Relaxed structures: TaW2Mo

Biaxial strain was applied to TaW2Mo in the (001) plane. Positive strain is tensile. Indices refer to the conventional cell of the ordered crystal (P2/m). The atoms and the rest of the lattice relaxed, so that the only stress is the imposed one.

TaW2Mo (P2/m), +0.75% biaxial strain in the (001) plane, relaxed in PBEsol (GPAW):
{"group": "P2/m", "cell": {"a": 2.777, "b": 4.527, "c": 5.22, "beta": 100.48}, "sites": [["Mo", "1a", 0, 0, 0], ["Ta", "1g", 0.5, 0, 0.5], ["W", "2n", 0.2433, 0.5, 0.7511]]}

TaW2Mo (P2/m), +1.5% biaxial strain in the (001) plane, relaxed in PBEsol (GPAW):
{"group": "P2/m", "cell": {"a": 2.798, "b": 4.56, "c": 5.191, "beta": 100.67}, "sites": [["Mo", "1a", 0, 0, 0], ["Ta", "1g", 0.5, 0, 0.5], ["W", "2n", 0.2434, 0.5, 0.751]]}

TaW2Mo (P2/m), +2.25% biaxial strain in the (001) plane, relaxed in PBEsol (GPAW):
{"group": "P2/m", "cell": {"a": 2.819, "b": 4.594, "c": 5.162, "beta": 100.83}, "sites": [["Mo", "1a", 0, 0, 0], ["Ta", "1g", 0.5, 0, 0.5], ["W", "2n", 0.2435, 0.5, 0.7508]]}

TaW2Mo (P2/m), +2.25% biaxial strain in the (001) plane, other dimensions held, relaxed in PBEsol (GPAW):
{"group": "P2/m", "cell": {"a": 2.819, "b": 4.594, "c": 5.254, "beta": 100.5}, "sites": [["Mo", "1a", 0, 0, 0], ["Ta", "1g", 0.5, 0, 0.5], ["W", "2n", 0.2429, 0.5, 0.7509]]}
